Crystal record: Ti3Rh3Pt3Cu2Pd (P-1)

Ti3Rh3Pt3Cu2Pd was derived from TiRhPtPd (Pmmm) by replacing 66.7% of the Pd by Cu in an ordered pattern.

Method
The DFT code relaxed the cell in r2SCAN, with the DFT code's soft PAW datasets, plane waves to 500 eV, Gaussian smearing of 0.1 eV. A copy was also relaxed with the hybrid HSE06 and the machine-learned potential PET-OMat-S.

Computing times, on virtual CPUs of a shared AMD EPYC server
Method | k-points | One run
r2SCAN | 6×6×5 | 3.5 min on 1 CPU
HSE06 | 6×6×5 | 1.8 min on 8 CPUs
PET-OMat-S | n/a | under 1 s on 1 CPU
One run is the wall time to compute the 12-atom cell from scratch, at fixed geometry with those k-points, plus any analysis of its bands, orbitals and charges, which differs between methods.

HSE06 tends to make a metal's bands too wide and its moments too large, so a GGA is often nearer to measurement. The density of states is a broadened average over interpolated bands, and can be 20% or more from the value at the Fermi level itself.

Properties
Formation energy (eV/atom): r2SCAN gives −0.747, HSE06 gives −0.830, PET-OMat-S gives −0.688
Volume per atom (Å³): r2SCAN gives 14.07, HSE06 gives 13.98, PET-OMat-S gives 14.39
Bulk modulus (GPa): r2SCAN gives 229, PET-OMat-S gives 207
Density of states within 0.4 eV of E_F (states/eV per atom): r2SCAN gives 0.35, HSE06 gives 0.23
Shear modulus (GPa): r2SCAN gives 109, PET-OMat-S gives 99

It has no band gap in r2SCAN. It has none in HSE06 either.

Stability
At 0 K, PBEsol in a DFT program finds no imaginary vibration at the zone centre. Its r2SCAN energy of mixing from TiRhPtPd and TiRhPtCu in the Pmmm structure is −4 meV/atom.

Structure
The crystal is triclinic (P-1). Its primitive cell in extended XYZ format, in Å:
12
Lattice="3.6627 -3.8622 0.0059 -3.6609 0.0078 -3.993 3.6476 3.8534 -3.9879" pbc="T T T"
Ti 3.648 -3.845 -0.019
Ti -0.004 0.002 -3.989
Ti 3.668 -0.021 -3.961
Rh 1.828 -1.929 -3.986
Rh 1.89 1.93 -3.992
Rh 5.41 1.92 -3.981
Cu -0.007 -1.907 -2.017
Cu 0 1.912 -5.962
Pd 3.658 -1.933 -1.99
Pt 5.418 -0.021 -5.987
Pt 1.827 -0.002 -1.993
Pt 1.885 0.017 -5.974